Relaxed structures: BiSb3Te6

One point defect at a time was put into BiSb3Te6: Bi-on-Sb antisite (site 1 of 3); Te vacancy (site 6 of 6). The perfect cell has 30 atoms. Its lattice was held, and the atoms relaxed.

A neutral Bi-on-Sb antisite (site 1 of 3) in BiSb3Te6 (Cm), 30-atom cell, relaxed in PBE+D3(BJ) (Quantum ESPRESSO):
30
Lattice="-6.4534 3.7259 0 6.4534 3.7259 0 -2.1511 -1.242 -19.8623" pbc="T T T"
Te -2.133 -1.231 -19.858
Te -4.303 2.461 -19.857
Te -0.02 2.495 -19.857
Sb 0.011 0.006 -17.921
Sb -2.162 3.733 -17.92
Sb 2.151 3.713 -17.92
Te -2.154 1.241 -16.231
Te 2.147 1.24 -16.213
Te -0.002 4.966 -16.231
Te -4.299 2.484 -13.683
Te 0.002 2.487 -13.683
Te 4.307 2.487 -13.687
Bi 0 0 -11.904
Bi -2.151 3.728 -11.904
Bi 2.153 3.725 -11.904
Te -2.151 1.249 -9.851
Te 2.144 1.238 -9.851
Te 0.006 4.964 -9.851
Sb -4.301 2.484 -7.906
Sb 0.001 2.485 -7.906
Sb 4.304 2.485 -7.925
Te -0.019 -0.011 -6.221
Te -2.154 3.744 -6.221
Te 2.165 3.714 -6.221
Te 2.097 1.21 -3.695
Te -2.149 1.308 -3.695
Te 0.058 4.937 -3.695
Sb -4.303 2.484 -1.972
Sb 0 2.483 -1.972
Bi 4.302 2.484 -1.969

A neutral Te vacancy (site 6 of 6) in BiSb3Te6 (Cm), 30-atom cell, relaxed in PBE+D3(BJ) (Quantum ESPRESSO):
29
Lattice="-6.4534 3.7259 0 6.4534 3.7259 0 -2.1511 -1.242 -19.8623" pbc="T T T"
Sb 2.144 3.722 -17.98
Sb -6.445 3.725 -17.933
Sb -2.148 3.733 -17.933
Te 2.147 1.254 -16.252
Te 0.008 4.958 -16.252
Te -2.16 1.237 -16.205
Te -4.342 2.511 -13.608
Te 0.018 2.494 -13.614
Te -2.148 6.162 -13.608
Bi -6.414 3.7 -11.805
Bi 2.095 3.694 -11.826
Bi -2.154 3.773 -11.805
Te 2.147 1.247 -9.816
Te 0.003 4.962 -9.816
Sb -4.016 2.326 -7.957
Sb 4.309 2.81 -7.957
Sb -0.273 2.326 -7.949
Te -6.386 3.682 -6.25
Te 2.085 3.688 -6.267
Te -2.155 3.806 -6.25
Te -2.151 1.242 -3.768
Te 2.156 1.248 -3.679
Te 0.007 4.969 -3.679
Sb -4.278 2.474 -2.006
Sb -0.018 2.474 -1.973
Sb 4.306 2.51 -2.006
Te -6.444 3.723 -0.036
Te -2.149 3.735 -0.036
Te 2.141 3.72 -0.033
